Computed properties of Sn2Pb6Se5S3 (Pm)

Sn2Pb6Se5S3 was derived from Sn2Ge6Se5Te3 (Pm; itself made from GeSe by substitution) by replacing Ge by Pb, then replacing Te by S.

The DFT code relaxed the cell in PBEsol, with the DFT code's soft PAW datasets, plane waves to 420 eV, Gaussian smearing of 0.02 eV. That geometry also served for the hybrid HSE06. A copy was also relaxed with the machine-learned potential PET-OMat-S.

Computing times, on virtual CPUs of a shared Intel Xeon (Granite Rapids) server
Method | k-points | One run
PBEsol | 3×5×2 | 3.9 min on 1 CPU
r2SCAN | 3×5×2 | 3.8 min on 1 CPU
HSE06 | 2×3×1 | 14 min on 1 CPU
PET-OMat-S | n/a | under 1 s on 1 CPU
One run is the wall time to compute the 16-atom cell from scratch, at fixed geometry with those k-points, plus any analysis of its bands, orbitals and charges, which differs between methods.

Spin-orbit coupling is left out of the properties listed below, though the crystal holds Pb. The formation energy's elemental references include the S8 molecule.

Band gap (eV): PBEsol gives 0.12, HSE06 gives 0.29
Formation energy (eV/atom): PBEsol gives −0.518, PET-OMat-S gives −0.523
Volume per atom (Å³): PBEsol gives 26.84, PET-OMat-S gives 28.52
Bulk modulus (GPa): PET-OMat-S gives 38

The PBEsol gap is so narrow that the bands may be crossed or inverted.

At 0 K, PET-OMat-S finds no imaginary vibration in a supercell of 32 atoms.

The crystal is monoclinic, Pm (No. 6), with a = 8.448 Å, b = 4.223 Å, c = 12.038 Å, β = 90.0°. Its sites are Pb 1b (0.133, 1/2, 0.1185), 1a (0.381, 0, 0.3686), 1b (0.617, 1/2, 0.1245), 1a (0.881, 0, 0.8741), 1a (0.868, 0, 0.3730), 1b (0.624, 1/2, 0.6191); Se 1a (0.880, 0, 0.6267), 1b (0.620, 1/2, 0.8764), 1a (0.876, 0, 0.1261), 1a (0.369, 0, 0.6310), 1b (0.126, 1/2, 0.3820); Sn 1a (0.367, 0, 0.8757), 1b (0.126, 1/2, 0.6255); S 1b (0.133, 1/2, 0.8768), 1a (0.375, 0, 0.1251), 1b (0.624, 1/2, 0.3767).